Relaxed structures: MnZnTi2O6

One point defect at a time was put into MnZnTi2O6: O vacancy (site 2 of 2); Zn-on-Ti antisite (site 2 of 2); Zn vacancy. The perfect cell has 40 atoms. Its lattice was held, and the atoms relaxed.

A neutral O vacancy (site 2 of 2) in MnZnTi2O6 (R3), 40-atom cell, spin-polarized, relaxed in r2SCAN:
39
Lattice="-5.0979 2.9433 -4.6782 -5.0979 -2.9433 4.6782 0 5.8865 4.6782" pbc="T T T"
Ti -7.665 1.468 -2.235
Ti -2.535 1.51 -2.24
Ti -5.073 5.861 -2.211
Ti -5.118 2.93 -1.679
O -4.109 1.571 -0.834
O -6.796 2.791 -0.849
O -4.41 4.462 -0.83
Zn -10.151 0.028 0.006
Zn -7.641 4.426 0.004
Zn -2.887 3.967 0.409
Mn -2.547 1.422 0.758
Mn -7.617 1.485 0.75
Mn -5.071 5.911 0.758
O -8.653 -0.099 1.617
O -3.553 -0.128 1.603
O -5.718 1.441 1.608
O -0.681 1.404 1.629
O -8.511 3.134 1.644
O -6.092 4.315 1.592
O -5.985 7.551 1.631
O -3.202 5.861 1.653
Ti -5.189 2.982 2.51
Ti -5.107 0.03 3.011
Ti -7.659 4.425 3.019
Ti -2.468 4.461 3.044
O -4.112 -1.357 3.83
O -6.779 -0.122 3.819
O -4.352 1.566 3.806
O -1.57 3.026 3.837
O -6.602 3.108 3.818
O -4.19 4.254 3.761
O -6.931 5.968 3.829
O -9.326 4.258 3.861
O -1.796 6.012 3.854
Zn -5.083 5.865 4.658
Mn -5.144 2.919 5.423
O -3.244 2.871 6.312
O -5.963 4.639 6.282
O -6.074 1.349 6.361

A neutral O vacancy (site 2 of 2) in MnZnTi2O6 (R3), 40-atom cell, spin-polarized, relaxed in PBEsol:
39
Lattice="-5.0746 2.9298 -4.6416 -5.0746 -2.9298 4.6416 0 5.8596 4.6416" pbc="T T T"
Ti -7.628 1.455 -2.217
Ti -2.522 1.515 -2.221
Ti -5.053 5.837 -2.193
Ti -5.098 2.918 -1.673
O -4.075 1.573 -0.81
O -6.77 2.77 -0.833
O -4.402 4.448 -0.811
Zn -10.09 0.022 0.001
Zn -2.919 3.885 0.437
Mn -2.522 1.387 0.735
Mn -7.581 1.484 0.73
Mn -5.04 5.876 0.742
O -8.603 -0.066 1.598
O -3.527 -0.106 1.589
O -5.722 1.434 1.588
O -0.708 1.394 1.615
O -8.455 3.096 1.629
O -6.055 4.325 1.576
O -3.217 5.843 1.648
O -5.938 7.488 1.615
Ti -5.169 2.968 2.495
Ti -5.084 0.029 2.98
Ti -7.621 4.402 2.984
Ti -2.449 4.456 3.014
O -4.164 4.234 3.736
O -4.084 -1.348 3.81
O -6.75 -0.125 3.794
O -4.334 1.569 3.778
O -1.556 3.021 3.813
O -6.554 3.102 3.801
O -9.284 4.221 3.843
O -6.908 5.948 3.808
O -1.782 5.993 3.834
Zn -2.53 1.481 4.638
Zn -5.06 5.839 4.612
Mn -5.125 2.907 5.365
O -5.917 4.596 6.227
O -6.033 1.373 6.306
O -3.263 2.854 6.257

A neutral Zn-on-Ti antisite (site 2 of 2) in MnZnTi2O6 (R3), 40-atom cell, spin-polarized, relaxed in r2SCAN:
40
Lattice="-5.0979 2.9433 -4.6782 -5.0979 -2.9433 4.6782 0 5.8865 4.6782" pbc="T T T"
Zn -5.114 2.95 -4.524
Ti -7.583 1.441 -2.265
Ti -2.625 1.555 -2.211
Ti -5.138 5.833 -2.24
Zn -5.133 2.994 -1.421
O -4.02 1.52 -0.815
O -6.955 2.686 -0.689
O -4.401 4.68 -0.636
Mn -7.624 1.477 0.626
Mn -2.567 1.473 0.746
Mn -5.103 5.87 0.65
O -8.472 0.063 1.555
O -5.831 1.416 1.582
O -3.442 3.136 1.641
O -6.075 4.353 1.623
O -3.273 5.87 1.646
O -5.921 7.347 1.552
O -3.507 -0.143 1.665
O -0.721 1.361 1.688
O -8.529 3.079 1.665
Ti -5.104 2.944 2.431
Ti -5.095 -0.063 3.012
Ti -7.693 4.401 3.022
Ti -2.55 4.463 3.018
O -4.424 1.538 3.804
O -6.67 3.055 3.833
O -4.234 4.257 3.847
O -1.814 5.938 3.843
O -6.939 5.956 3.838
O -4.134 -1.415 3.891
O -6.776 -0.142 3.857
O -1.573 3.026 3.856
O -9.348 4.292 3.879
Zn -5.077 5.908 4.633
Zn -7.623 1.477 4.683
Zn -2.604 1.484 4.665
Mn -5.127 2.964 5.438
O -6.114 1.343 6.314
O -3.248 2.851 6.326
O -5.967 4.609 6.354

A neutral Zn-on-Ti antisite (site 2 of 2) in MnZnTi2O6 (R3), 40-atom cell, spin-polarized, relaxed in PBEsol:
40
Lattice="-5.0746 2.9298 -4.6416 -5.0746 -2.9298 4.6416 0 5.8596 4.6416" pbc="T T T"
Zn -5.088 2.936 -4.497
Ti -7.555 1.444 -2.235
Ti -2.596 1.535 -2.198
Ti -5.116 5.809 -2.219
Zn -5.101 2.966 -1.436
O -3.984 1.508 -0.766
O -6.913 2.677 -0.683
O -4.384 4.65 -0.649
Mn -7.592 1.47 0.635
Mn -2.556 1.466 0.711
Mn -5.079 5.844 0.651
O -3.475 -0.097 1.647
O -8.45 0.063 1.555
O -5.817 1.4 1.587
O -0.773 1.371 1.64
O -8.479 3.045 1.648
O -3.402 3.093 1.625
O -6.045 4.343 1.613
O -3.285 5.834 1.636
O -5.887 7.316 1.55
Ti -5.081 2.931 2.418
Ti -5.064 -0.049 2.982
Ti -7.659 4.381 2.988
Ti -2.539 4.439 2.985
O -4.108 -1.405 3.849
O -6.748 -0.157 3.838
O -4.409 1.541 3.801
O -6.626 3.041 3.82
O -1.557 3.019 3.834
O -4.219 4.224 3.827
O -9.31 4.268 3.846
O -6.917 5.936 3.821
O -1.812 5.924 3.819
Zn -7.592 1.469 4.634
Zn -2.579 1.477 4.625
Zn -5.064 5.872 4.599
Mn -5.096 2.945 5.382
O -6.07 1.372 6.263
O -3.259 2.844 6.269
O -5.926 4.561 6.289

A neutral Zn vacancy in MnZnTi2O6 (R3), 40-atom cell, spin-polarized, relaxed in r2SCAN:
{"group": "R3", "cell": {"a": 10.196, "c": 14.035}, "sites": [["Mn", "3a", 0, 0, 0.2804], ["Mn", "9b", 0.1715, 0.8248, 0.6215], ["O", "9b", 0.0023, 0.3382, 0.8899], ["O", "9b", 0.0091, 0.8206, 0.2155], ["O", "9b", 0.0236, 0.6745, 0.7171], ["O", "9b", 0.0251, 0.1765, 0.7226], ["O", "9b", 0.1434, 0.4672, 0.7337], ["O", "9b", 0.1573, 0.008, 0.3929], ["O", "9b", 0.1609, 0.1596, 0.8741], ["O", "9b", 0.1761, 0.156, 0.5497], ["Ti", "3a", 0, 0, 0.4946], ["Ti", "3a", 0, 0, 0.7901], ["Ti", "9b", 0.1635, 0.3343, 0.8274], ["Ti", "9b", 0.166, 0.8316, 0.1174], ["Zn", "9b", 0.1672, 0.3382, 0.334]]}

A neutral Zn vacancy in MnZnTi2O6 (R3), 40-atom cell, spin-polarized, relaxed in PBEsol:
{"group": "R3", "cell": {"a": 10.149, "c": 13.925}, "sites": [["Mn", "3a", 0, 0, 0.2815], ["Mn", "9b", 0.1712, 0.8258, 0.621], ["O", "9b", 0.0006, 0.338, 0.8884], ["O", "9b", 0.0094, 0.8246, 0.2154], ["O", "9b", 0.0243, 0.6749, 0.7169], ["O", "9b", 0.0253, 0.1765, 0.722], ["O", "9b", 0.1435, 0.4662, 0.731], ["O", "9b", 0.1562, 0.0084, 0.3913], ["O", "9b", 0.1627, 0.16, 0.8744], ["O", "9b", 0.1747, 0.6844, 0.2163], ["Ti", "3a", 0, 0, 0.4943], ["Ti", "3a", 0, 0, 0.7911], ["Ti", "9b", 0.1638, 0.3344, 0.8264], ["Ti", "9b", 0.1665, 0.8329, 0.1176], ["Zn", "9b", 0.1677, 0.3382, 0.3343]]}

A neutral Zn vacancy in MnZnTi2O6 (R3), 40-atom cell, spin-polarized, relaxed in r2SCAN+rVV10:
{"group": "R3", "cell": {"a": 10.175, "c": 13.974}, "sites": [["Mn", "3a", 0, 0, 0.2804], ["Mn", "9b", 0.1714, 0.8253, 0.6212], ["O", "9b", 0.0022, 0.3387, 0.8895], ["O", "9b", 0.0094, 0.8208, 0.216], ["O", "9b", 0.0237, 0.6748, 0.7173], ["O", "9b", 0.0251, 0.1767, 0.7224], ["O", "9b", 0.1445, 0.4682, 0.7332], ["O", "9b", 0.1572, 0.0078, 0.3928], ["O", "9b", 0.1608, 0.1595, 0.8744], ["O", "9b", 0.1761, 0.1565, 0.55], ["Ti", "3a", 0, 0, 0.4947], ["Ti", "3a", 0, 0, 0.7902], ["Ti", "9b", 0.164, 0.3344, 0.8272], ["Ti", "9b", 0.1663, 0.8322, 0.1175], ["Zn", "9b", 0.1675, 0.3381, 0.3341]]}
